Relaxed structures: YAlCO

In YAlCO, one C atom in 8 was replaced by N or As. All runs used one cell of 32 atoms, in which the atoms and the lattice relaxed.

YAlCO (R-3m), relaxed in r2SCAN+D3(BJ):
{"group": "R-3m", "cell": {"a": 3.448, "c": 30.862}, "sites": [["Al", "6c", 0, 0, 0.2406], ["C", "6c", 0, 0, 0.1147], ["O", "6c", 0, 0, 0.2993], ["Y", "3a", 0, 0, 0], ["Y", "3b", 0, 0, 0.5]]}

N substituting for C in YAlCO (R-3m), 1 in 8, relaxed in r2SCAN:
{"group": "R3m", "cell": {"a": 6.876, "c": 30.938}, "sites": [["Al", "3a", 0, 0, 0.2603], ["Al", "3a", 0, 0, 0.7416], ["Al", "9b", 0.005, 0.5025, 0.2588], ["Al", "9b", 0.0098, 0.5049, 0.7405], ["C", "3a", 0, 0, 0.3888], ["C", "9b", 0.0012, 0.5006, 0.3846], ["C", "9b", 0.1668, 0.3336, 0.9461], ["N", "3a", 0, 0, 0.6138], ["O", "3a", 0, 0, 0.2021], ["O", "3a", 0, 0, 0.8008], ["O", "9b", 0.0176, 0.5088, 0.7989], ["O", "9b", 0.0213, 0.5106, 0.2006], ["Y", "3a", 0, 0, 0.4896], ["Y", "3a", 0, 0, 0.9985], ["Y", "9b", 0.0012, 0.5006, 0.0016], ["Y", "9b", 0.167, 0.3341, 0.837]]}

N substituting for C in YAlCO (R-3m), 1 in 8, relaxed in PBEsol:
{"group": "R3m", "cell": {"a": 6.848, "c": 30.769}, "sites": [["Al", "3a", 0, 0, 0.2587], ["Al", "3a", 0, 0, 0.7393], ["Al", "9b", 0.1692, 0.3383, 0.0741], ["Al", "9b", 0.1715, 0.3429, 0.5933], ["C", "3a", 0, 0, 0.6117], ["C", "9b", 0.0002, 0.5001, 0.3867], ["C", "9b", 0.1674, 0.3348, 0.9494], ["N", "3a", 0, 0, 0.3855], ["O", "3a", 0, 0, 0.199], ["O", "3a", 0, 0, 0.7979], ["O", "9b", 0.1758, 0.3516, 0.5343], ["O", "9b", 0.1777, 0.3554, 0.1329], ["Y", "3a", 0, 0, 0.0014], ["Y", "3a", 0, 0, 0.5107], ["Y", "9b", 0.0006, 0.5003, 0.4961], ["Y", "9b", 0.1672, 0.3344, 0.3318]]}

N substituting for C in YAlCO (R-3m), 1 in 8, relaxed in r2SCAN+D3(BJ):
{"group": "R3m", "cell": {"a": 6.853, "c": 30.846}, "sites": [["Al", "3a", 0, 0, 0.2583], ["Al", "3a", 0, 0, 0.7396], ["Al", "9b", 0.1693, 0.3387, 0.0745], ["Al", "9b", 0.1717, 0.3434, 0.5929], ["C", "3a", 0, 0, 0.611], ["C", "9b", 0.0002, 0.5001, 0.3873], ["C", "9b", 0.1673, 0.3346, 0.9488], ["N", "3a", 0, 0, 0.386], ["O", "3a", 0, 0, 0.1992], ["O", "3a", 0, 0, 0.7978], ["O", "9b", 0.1759, 0.3519, 0.5345], ["O", "9b", 0.1778, 0.3557, 0.1327], ["Y", "3a", 0, 0, 0.0015], ["Y", "3a", 0, 0, 0.5108], ["Y", "9b", 0.0007, 0.5003, 0.4961], ["Y", "9b", 0.1673, 0.3345, 0.3317]]}

As substituting for C in YAlCO (R-3m), 1 in 8, relaxed in r2SCAN:
{"group": "R3m", "cell": {"a": 7.019, "c": 30.965}, "sites": [["Al", "3a", 0, 0, 0.2601], ["Al", "3a", 0, 0, 0.7424], ["Al", "9b", 0.008, 0.504, 0.2578], ["Al", "9b", 0.054, 0.527, 0.7425], ["As", "3a", 0, 0, 0.3935], ["C", "3a", 0, 0, 0.6155], ["C", "9b", 0.0011, 0.5006, 0.6115], ["C", "9b", 0.1673, 0.3346, 0.7178], ["O", "3a", 0, 0, 0.2023], ["O", "3a", 0, 0, 0.8012], ["O", "9b", 0.0203, 0.5102, 0.1994], ["O", "9b", 0.0263, 0.5131, 0.8005], ["Y", "3a", 0, 0, 0.4904], ["Y", "3a", 0, 0, 0.9944], ["Y", "9b", 0.167, 0.3341, 0.8387], ["Y", "9b", 0.1718, 0.3437, 0.3319]]}

As substituting for C in YAlCO (R-3m), 1 in 8, relaxed in PBEsol:
{"group": "R3m", "cell": {"a": 6.988, "c": 30.782}, "sites": [["Al", "3a", 0, 0, 0.2581], ["Al", "3a", 0, 0, 0.7395], ["Al", "9b", 0.1706, 0.3412, 0.0752], ["Al", "9b", 0.1939, 0.3879, 0.5912], ["As", "3a", 0, 0, 0.6066], ["C", "3a", 0, 0, 0.3839], ["C", "9b", 0.0003, 0.5001, 0.6162], ["C", "9b", 0.1672, 0.3345, 0.7213], ["O", "3a", 0, 0, 0.1986], ["O", "3a", 0, 0, 0.7978], ["O", "9b", 0.177, 0.354, 0.1341], ["O", "9b", 0.1797, 0.3594, 0.5327], ["Y", "3a", 0, 0, 0.0055], ["Y", "3a", 0, 0, 0.5098], ["Y", "9b", 0.0005, 0.5003, 0.4946], ["Y", "9b", 0.01, 0.505, 0.0015]]}

As substituting for C in YAlCO (R-3m), 1 in 8, relaxed in r2SCAN+D3(BJ):
{"group": "R3m", "cell": {"a": 6.994, "c": 30.868}, "sites": [["Al", "3a", 0, 0, 0.2602], ["Al", "3a", 0, 0, 0.7423], ["Al", "9b", 0.0082, 0.5041, 0.2578], ["Al", "9b", 0.0541, 0.5271, 0.7425], ["As", "3a", 0, 0, 0.3935], ["C", "3a", 0, 0, 0.6156], ["C", "9b", 0.0012, 0.5006, 0.6115], ["C", "9b", 0.1672, 0.3344, 0.7177], ["O", "3a", 0, 0, 0.2024], ["O", "3a", 0, 0, 0.8012], ["O", "9b", 0.021, 0.5105, 0.1994], ["O", "9b", 0.0266, 0.5133, 0.8005], ["Y", "3a", 0, 0, 0.4902], ["Y", "3a", 0, 0, 0.9944], ["Y", "9b", 0.167, 0.334, 0.8388], ["Y", "9b", 0.1718, 0.3435, 0.3319]]}
